Crystal record: Co2Al3Sn (Fd-3m)

The starting structure is that of Fe2Al3Si (Fd-3m), with Fe replaced by Co, and Si replaced by Sn.

VASP relaxed the atoms and the lattice in PBE, with PBE PAW potentials (Al, Co, Sn_d), a 520 eV cutoff, Gaussian smearing of 0.1 eV and 4×4×4 k-points along the computed cell's own vectors. The spins are collinear and spin–orbit coupling is left out, so no moment has an orbital part. An atom's moment is the part within a sphere round it, so the atoms' moments needn't add up to the cell's.

Computing times, on virtual CPUs of a shared server
Method | k-points | Work | Runs | Total CPU time
PBE (VASP) | 4×4×4 | 1 cell of 24 atoms, relaxed | 4 | 72 min
A total includes any relaxation, mostly from another method's geometry, and further runs for band edges, spin states, other properties or references, whose cells and meshes can differ.

The PBE formation energy is against the pure elements, each relaxed by the same method, and has no fitted corrections. In a test on known compounds, such values lay typically 0.05 eV per atom from measured enthalpies, and over 0.18 in one case of ten. It doesn't show whether the crystal is stable against other compounds.

Property | Method and value
Net spin moment of the 24-atom cell | PBE gives 0.00 μB
Formation energy | PBE gives −0.220 eV/atom
Volume | PBE gives 14.99 Å³ per atom

In PBE the state given has no atom with a moment of 0.1 μB or more, and no gap or one of under 0.1 eV. Its spins started with sizes of 2.5 μB on Co. The crystal was first relaxed from a start with parallel spins, and two other patterns of signs were then tried at that geometry. Both ended with much the same moments as the first. An order that wasn't tried may lie lower. The relaxation kept the symmetry of the atoms and their starting spins. Any distortions of under 0.02 Å were then averaged out.

The crystal is cubic, Fd-3m (No. 227, origin choice 1), with a = 11.289 Å. These and the sites are of the conventional cell, and the computed one has 24 atoms.

Element | Site | Position | Spin moment in PBE (μB)
Al | 48f | 0, 0, 0.1914 | 0.00
Co | 32e | 0.1034, 0.1034, 0.3966 | 0.00
Sn | 16d | 0.1250, 0.1250, 0.6250 | 0.00